Relaxed structures: Al2PBr

In a sheet of Al2PBr, a fraction x of the Al atoms was replaced by Ga. Every composition used one cell of 8 atoms with 4 of these sites, and the atoms and the in-plane lattice relaxed.

A sheet of Al3GaP2Br2, relaxed in PBEsol (VASP):
8
Lattice="4.9301 0 0 0 3.5071 0 0 0 21.6887" pbc="T T F"
Br 0.968 0 6.479
Al 1 1.754 8.313
P 4.742 0 9.673
Al 3.099 1.754 9.786
Ga 0.588 0 11.951
P 2.272 1.754 12.033
Al 3.458 0 13.346
Br 3.594 1.754 15.174

A sheet of AlGaPBr, unstable to distortion according to a learned potential, relaxed in PBEsol (VASP):
8
Lattice="4.9134 0 0 0 3.5997 0 0 0 21.6043" pbc="T T F"
Br 1.044 0 6.386
Ga 1.159 1.8 8.223
P 4.558 0 9.559
Al 3.065 1.8 9.888
Al 0.608 0 11.717
P 2.102 1.8 12.045
Ga 3.616 0 13.381
Br 3.501 1.8 15.218

A sheet of AlGa3P2Br2, unstable to distortion according to a learned potential, relaxed in PBEsol (VASP):
8
Lattice="4.908 0 0 0 3.585 0 0 0 21.548" pbc="T T F"
Br 1.243 0 6.418
Ga 1.104 1.793 8.256
P 4.534 0 9.502
Ga 3.003 1.793 9.835
Al 0.58 0 11.67
P 2.081 1.793 12.022
Ga 3.57 0 13.322
Br 3.517 1.793 15.169

A sheet of Ga2PBr, unstable to distortion according to a learned potential, relaxed in PBEsol (VASP):
8
Lattice="4.9048 0 0 0 3.5777 0 0 0 21.4918" pbc="T T F"
Br 1.194 0 6.397
Ga 1.092 1.789 8.242
P 4.528 0 9.492
Ga 2.995 1.789 9.821
Ga 0.543 0 11.67
P 2.076 1.789 12
Ga 3.545 0 13.25
Br 3.646 1.789 15.095
